Relaxed structures: Mg2GaAl3O8

Biaxial strain was applied to Mg2GaAl3O8 in the (10-10) plane. Positive strain is tensile. Indices refer to the conventional cell of the ordered crystal (R3m). On the cubic axes of the simpler crystal in which Mg and Al aren't told apart, (10-10) is of the type {211}. The atoms and the rest of the lattice relaxed, so that the only stress is the imposed one.

Mg2GaAl3O8 (R3m), relaxed in PBEsol (VASP):
{"group": "R3m", "cell": {"a": 5.738, "c": 14.186}, "sites": [["Al", "9b", 0.1714, 0.3427, 0.8321], ["Ga", "3a", 0, 0, 0.6198], ["Mg", "3a", 0, 0, 0.002], ["Mg", "3a", 0, 0, 0.3783], ["O", "3a", 0, 0, 0.2399], ["O", "3a", 0, 0, 0.7573], ["O", "9b", 0.027, 0.5135, 0.761], ["O", "9b", 0.1778, 0.3556, 0.5745]]}

Mg2GaAl3O8 (R3m), -2.4% biaxial strain in the (10-10) plane, relaxed in HSE06 (VASP):
{"group": "Cm", "cell": {"a": 9.857, "b": 5.583, "c": 5.652, "beta": 123.61}, "sites": [["Al", "2a", 0.4953, 0.5, 0.489], ["Al", "4b", 0.254, 0.2558, 0.0041], ["Ga", "2a", 0.3792, 0, 0.6168], ["Mg", "2a", 0.1227, 0.5, 0.3843], ["Mg", "2a", 0.4987, 0.5, 0.0019], ["O", "2a", 0.2414, 0, 0.7538], ["O", "2a", 0.2449, 0, 0.2194], ["O", "2a", 0.2568, 0.5, 0.7891], ["O", "2a", 0.2609, 0.5, 0.2435], ["O", "4b", 0.016, 0.2358, 0.7523], ["O", "4b", 0.4801, 0.2669, 0.2447]]}

Mg2GaAl3O8 (R3m), -2.4% biaxial strain in the (10-10) plane, relaxed in PBEsol (VASP):
{"group": "Cm", "cell": {"a": 9.883, "b": 5.6, "c": 5.666, "beta": 123.57}, "sites": [["Al", "2a", 0.4953, 0.5, 0.4888], ["Al", "4b", 0.254, 0.2559, 0.0041], ["Ga", "2a", 0.3793, 0, 0.6167], ["Mg", "2a", 0.1228, 0.5, 0.3844], ["Mg", "2a", 0.4986, 0.5, 0.002], ["O", "2a", 0.2409, 0, 0.7534], ["O", "2a", 0.2444, 0, 0.2194], ["O", "2a", 0.257, 0.5, 0.7887], ["O", "2a", 0.261, 0.5, 0.2439], ["O", "4b", 0.0162, 0.2357, 0.7529], ["O", "4b", 0.4801, 0.2664, 0.2444]]}

Mg2GaAl3O8 (R3m), -2.4% biaxial strain in the (10-10) plane, relaxed in r2SCAN (VASP):
{"group": "Cm", "cell": {"a": 9.855, "b": 5.585, "c": 5.652, "beta": 123.61}, "sites": [["Al", "2a", 0.4955, 0.5, 0.4891], ["Al", "4b", 0.2539, 0.2558, 0.0039], ["Ga", "2a", 0.379, 0, 0.6171], ["Mg", "2a", 0.1228, 0.5, 0.3841], ["Mg", "2a", 0.4987, 0.5, 0.002], ["O", "2a", 0.2407, 0, 0.754], ["O", "2a", 0.2444, 0, 0.2187], ["O", "2a", 0.257, 0.5, 0.7888], ["O", "2a", 0.2611, 0.5, 0.2436], ["O", "4b", 0.0163, 0.2353, 0.753], ["O", "4b", 0.4802, 0.2666, 0.2444]]}

Mg2GaAl3O8 (R3m), -1.2% biaxial strain in the (10-10) plane, relaxed in HSE06 (VASP):
{"group": "Cm", "cell": {"a": 9.925, "b": 5.652, "c": 5.705, "beta": 124.69}, "sites": [["Al", "2a", 0.4959, 0.5, 0.4893], ["Al", "4b", 0.2538, 0.2564, 0.0037], ["Ga", "2a", 0.3797, 0, 0.6185], ["Mg", "2a", 0.1222, 0.5, 0.3811], ["Mg", "2a", 0.4984, 0.5, 0.0019], ["O", "2a", 0.2422, 0, 0.7554], ["O", "2a", 0.2465, 0, 0.2193], ["O", "2a", 0.2546, 0.5, 0.7888], ["O", "2a", 0.2605, 0.5, 0.2416], ["O", "4b", 0.0151, 0.2346, 0.7522], ["O", "4b", 0.4811, 0.2688, 0.2461]]}

Mg2GaAl3O8 (R3m), -1.2% biaxial strain in the (10-10) plane, relaxed in PBEsol (VASP):
{"group": "Cm", "cell": {"a": 9.95, "b": 5.669, "c": 5.72, "beta": 124.65}, "sites": [["Al", "2a", 0.496, 0.5, 0.4892], ["Al", "4b", 0.2538, 0.2564, 0.0038], ["Ga", "2a", 0.3797, 0, 0.6184], ["Mg", "2a", 0.1223, 0.5, 0.3811], ["Mg", "2a", 0.4983, 0.5, 0.002], ["O", "2a", 0.2418, 0, 0.7553], ["O", "2a", 0.2461, 0, 0.2191], ["O", "2a", 0.2547, 0.5, 0.7883], ["O", "2a", 0.2606, 0.5, 0.2418], ["O", "4b", 0.0152, 0.2344, 0.7527], ["O", "4b", 0.4812, 0.2684, 0.2459]]}

Mg2GaAl3O8 (R3m), -1.2% biaxial strain in the (10-10) plane, relaxed in r2SCAN (VASP):
{"group": "Cm", "cell": {"a": 9.923, "b": 5.653, "c": 5.704, "beta": 124.67}, "sites": [["Al", "2a", 0.496, 0.5, 0.4894], ["Al", "4b", 0.2537, 0.2563, 0.0037], ["Ga", "2a", 0.3795, 0, 0.6191], ["Mg", "2a", 0.1223, 0.5, 0.3809], ["Mg", "2a", 0.4984, 0.5, 0.0019], ["O", "2a", 0.2415, 0, 0.7558], ["O", "2a", 0.2461, 0, 0.2187], ["O", "2a", 0.2547, 0.5, 0.7884], ["O", "2a", 0.2607, 0.5, 0.2415], ["O", "4b", 0.0154, 0.234, 0.7527], ["O", "4b", 0.4813, 0.2686, 0.2458]]}

Mg2GaAl3O8 (R3m), +1.2% biaxial strain in the (10-10) plane, relaxed in HSE06 (VASP):
{"group": "Cm", "cell": {"a": 9.832, "b": 5.789, "c": 5.812, "beta": 124.77}, "sites": [["Al", "2a", 0.4971, 0.5, 0.5047], ["Al", "4b", 0.2533, 0.2577, 0.5034], ["Ga", "2a", 0.3808, 0, 0.1405], ["Mg", "2a", 0.1208, 0.5, 0.8656], ["Mg", "2a", 0.4978, 0.5, 0.9939], ["O", "2a", 0.2437, 0, 0.7288], ["O", "2a", 0.2493, 0, 0.2794], ["O", "2a", 0.2507, 0.5, 0.7132], ["O", "2a", 0.2599, 0.5, 0.2815], ["O", "4b", 0.0139, 0.2328, 0.2758], ["O", "4b", 0.4828, 0.2722, 0.717]]}

Mg2GaAl3O8 (R3m), +1.2% biaxial strain in the (10-10) plane, relaxed in PBEsol (VASP):
{"group": "Cm", "cell": {"a": 9.859, "b": 5.806, "c": 5.826, "beta": 124.78}, "sites": [["Al", "2a", 0.4971, 0.5, 0.5047], ["Al", "4b", 0.2533, 0.2577, 0.5036], ["Ga", "2a", 0.3809, 0, 0.1408], ["Mg", "2a", 0.1209, 0.5, 0.8662], ["Mg", "2a", 0.4977, 0.5, 0.9935], ["O", "2a", 0.2437, 0, 0.7281], ["O", "2a", 0.2491, 0, 0.2792], ["O", "2a", 0.2506, 0.5, 0.7136], ["O", "2a", 0.2597, 0.5, 0.2813], ["O", "4b", 0.0137, 0.2324, 0.2753], ["O", "4b", 0.4831, 0.272, 0.7175]]}

Mg2GaAl3O8 (R3m), +1.2% biaxial strain in the (10-10) plane, relaxed in r2SCAN (VASP):
{"group": "Cm", "cell": {"a": 9.835, "b": 5.791, "c": 5.812, "beta": 124.79}, "sites": [["Al", "2a", 0.4971, 0.5, 0.5045], ["Al", "4b", 0.2533, 0.2576, 0.5035], ["Ga", "2a", 0.3802, 0, 0.1393], ["Mg", "2a", 0.121, 0.5, 0.8663], ["Mg", "2a", 0.4979, 0.5, 0.9939], ["O", "2a", 0.2433, 0, 0.7273], ["O", "2a", 0.2489, 0, 0.2796], ["O", "2a", 0.2508, 0.5, 0.7138], ["O", "2a", 0.2599, 0.5, 0.2818], ["O", "4b", 0.0139, 0.2322, 0.2757], ["O", "4b", 0.4831, 0.2721, 0.7176]]}

Mg2GaAl3O8 (R3m), +2.4% biaxial strain in the (10-10) plane, relaxed in HSE06 (VASP):
{"group": "Cm", "cell": {"a": 9.763, "b": 5.858, "c": 5.867, "beta": 124.59}, "sites": [["Al", "2a", 0.4978, 0.5, 0.5061], ["Al", "4b", 0.253, 0.2585, 0.5032], ["Ga", "2a", 0.3814, 0, 0.141], ["Mg", "2a", 0.12, 0.5, 0.8661], ["Mg", "2a", 0.4976, 0.5, 0.9934], ["O", "2a", 0.2445, 0, 0.7287], ["O", "2a", 0.249, 0.5, 0.7101], ["O", "2a", 0.2505, 0, 0.2817], ["O", "2a", 0.2596, 0.5, 0.2825], ["O", "4b", 0.0133, 0.2322, 0.2749], ["O", "4b", 0.4835, 0.2737, 0.7172]]}

Mg2GaAl3O8 (R3m), +2.4% biaxial strain in the (10-10) plane, relaxed in PBEsol (VASP):
{"group": "Cm", "cell": {"a": 9.785, "b": 5.875, "c": 5.882, "beta": 124.6}, "sites": [["Al", "2a", 0.4977, 0.5, 0.5059], ["Al", "4b", 0.2531, 0.2585, 0.5034], ["Ga", "2a", 0.3815, 0, 0.1412], ["Mg", "2a", 0.1202, 0.5, 0.8669], ["Mg", "2a", 0.4975, 0.5, 0.993], ["O", "2a", 0.2445, 0, 0.7278], ["O", "2a", 0.2487, 0.5, 0.7102], ["O", "2a", 0.2503, 0, 0.2817], ["O", "2a", 0.2593, 0.5, 0.2823], ["O", "4b", 0.013, 0.2316, 0.2742], ["O", "4b", 0.484, 0.2736, 0.7178]]}

Mg2GaAl3O8 (R3m), +2.4% biaxial strain in the (10-10) plane, relaxed in r2SCAN (VASP):
{"group": "Cm", "cell": {"a": 9.762, "b": 5.859, "c": 5.866, "beta": 124.59}, "sites": [["Al", "2a", 0.4977, 0.5, 0.5058], ["Al", "4b", 0.2531, 0.2583, 0.5033], ["Ga", "2a", 0.3809, 0, 0.1395], ["Mg", "2a", 0.1202, 0.5, 0.8669], ["Mg", "2a", 0.4976, 0.5, 0.9935], ["O", "2a", 0.2441, 0, 0.7271], ["O", "2a", 0.249, 0.5, 0.7106], ["O", "2a", 0.2503, 0, 0.2819], ["O", "2a", 0.2596, 0.5, 0.2829], ["O", "4b", 0.0134, 0.2315, 0.2749], ["O", "4b", 0.4839, 0.2737, 0.7178]]}

Mg2GaAl3O8 (R3m), +2.4% biaxial strain in the (10-10) plane, other dimensions held, relaxed in HSE06 (VASP):
{"group": "Cm", "cell": {"a": 9.908, "b": 5.858, "c": 5.852, "beta": 124.36}, "sites": [["Al", "2a", 0.497, 0.5, 0.5051], ["Al", "4b", 0.2534, 0.2584, 0.5037], ["Ga", "2a", 0.3818, 0, 0.1423], ["Mg", "2a", 0.1195, 0.5, 0.8641], ["Mg", "2a", 0.4977, 0.5, 0.9936], ["O", "2a", 0.2434, 0, 0.7289], ["O", "2a", 0.2495, 0, 0.2796], ["O", "2a", 0.2508, 0.5, 0.7128], ["O", "2a", 0.2609, 0.5, 0.2823], ["O", "4b", 0.0148, 0.2335, 0.2767], ["O", "4b", 0.4816, 0.2726, 0.7153]]}

Mg2GaAl3O8 (R3m), +2.4% biaxial strain in the (10-10) plane, other dimensions held, relaxed in PBEsol (VASP):
{"group": "Cm", "cell": {"a": 9.938, "b": 5.875, "c": 5.867, "beta": 124.38}, "sites": [["Al", "2a", 0.4969, 0.5, 0.505], ["Al", "4b", 0.2535, 0.2584, 0.5038], ["Ga", "2a", 0.3819, 0, 0.1426], ["Mg", "2a", 0.1197, 0.5, 0.8648], ["Mg", "2a", 0.4975, 0.5, 0.9932], ["O", "2a", 0.2432, 0, 0.7279], ["O", "2a", 0.2491, 0, 0.2793], ["O", "2a", 0.2507, 0.5, 0.7132], ["O", "2a", 0.2607, 0.5, 0.2822], ["O", "4b", 0.0146, 0.233, 0.2762], ["O", "4b", 0.4819, 0.2724, 0.7158]]}

Mg2GaAl3O8 (R3m), +2.4% biaxial strain in the (10-10) plane, other dimensions held, relaxed in r2SCAN (VASP):
{"group": "Cm", "cell": {"a": 9.911, "b": 5.859, "c": 5.851, "beta": 124.37}, "sites": [["Al", "2a", 0.4969, 0.5, 0.5049], ["Al", "4b", 0.2535, 0.2582, 0.5037], ["Ga", "2a", 0.3815, 0, 0.141], ["Mg", "2a", 0.1196, 0.5, 0.8647], ["Mg", "2a", 0.4977, 0.5, 0.9937], ["O", "2a", 0.2429, 0, 0.7274], ["O", "2a", 0.2492, 0, 0.2796], ["O", "2a", 0.2509, 0.5, 0.7133], ["O", "2a", 0.2609, 0.5, 0.2827], ["O", "4b", 0.0149, 0.2327, 0.2768], ["O", "4b", 0.4818, 0.2726, 0.7159]]}
